Relaxed structures: Co2NF

In Co2NF, every Co atom was replaced by Mg, Fe, Ni or Zn. Each began in the structure of Co2NF, and the atoms and the lattice relaxed within its symmetry.

Mg2NF (R3m), unstable to distortion according to a learned potential, relaxed in PBEsol (VASP):
{"group": "R3m", "cell": {"a": 3.463, "c": 15.313}, "sites": [["F", "3a", 0, 0, 0.372], ["Mg", "3a", 0, 0, 0.5125], ["Mg", "3a", 0, 0, 0.9966], ["N", "3a", 0, 0, 0.869]]}

Zn2NF (R3m), relaxed in PBEsol (VASP):
{"group": "R3m", "cell": {"a": 3.333, "c": 16.566}, "sites": [["F", "3a", 0, 0, 0.6264], ["N", "3a", 0, 0, 0.1288], ["Zn", "3a", 0, 0, 0.015], ["Zn", "3a", 0, 0, 0.4797]]}

Mg2NF (R3m), held on the lattice of Co2NF, relaxed in PBEsol (VASP):
{"group": "R3m", "cell": {"a": 2.967, "c": 16.948}, "sites": [["F", "3a", 0, 0, 0.6198], ["Mg", "3a", 0, 0, 0.013], ["Mg", "3a", 0, 0, 0.4963], ["N", "3a", 0, 0, 0.1209]]}
